Relaxed structures: BiSbO4

Hydrostatic pressure was applied to BiSbO4. The atoms and the lattice relaxed at each pressure.

BiSbO4 (I41/a), at 2.5 GPa, relaxed in PBE (VASP):
{"group": "I4_1/a", "origin": 2, "cell": {"a": 5.364, "c": 11.491}, "sites": [["Bi", "4a", 0, 0.25, 0.125], ["O", "16f", 0.1803, 0.0043, 0.7138], ["Sb", "4b", 0, 0.25, 0.625]]}

BiSbO4 (I41/a), at 5 GPa, relaxed in PBE (VASP):
{"group": "I4_1/a", "origin": 2, "cell": {"a": 5.338, "c": 11.374}, "sites": [["Bi", "4a", 0, 0.25, 0.125], ["O", "16f", 0.1827, 0.4943, 0.715], ["Sb", "4b", 0, 0.25, 0.625]]}

BiSbO4 (I41/a), at 7.5 GPa, relaxed in PBE (VASP):
{"group": "I4_1/a", "origin": 2, "cell": {"a": 5.315, "c": 11.266}, "sites": [["Bi", "4a", 0, 0.25, 0.125], ["O", "16f", 0.1851, 0.007, 0.7161], ["Sb", "4b", 0, 0.25, 0.625]]}
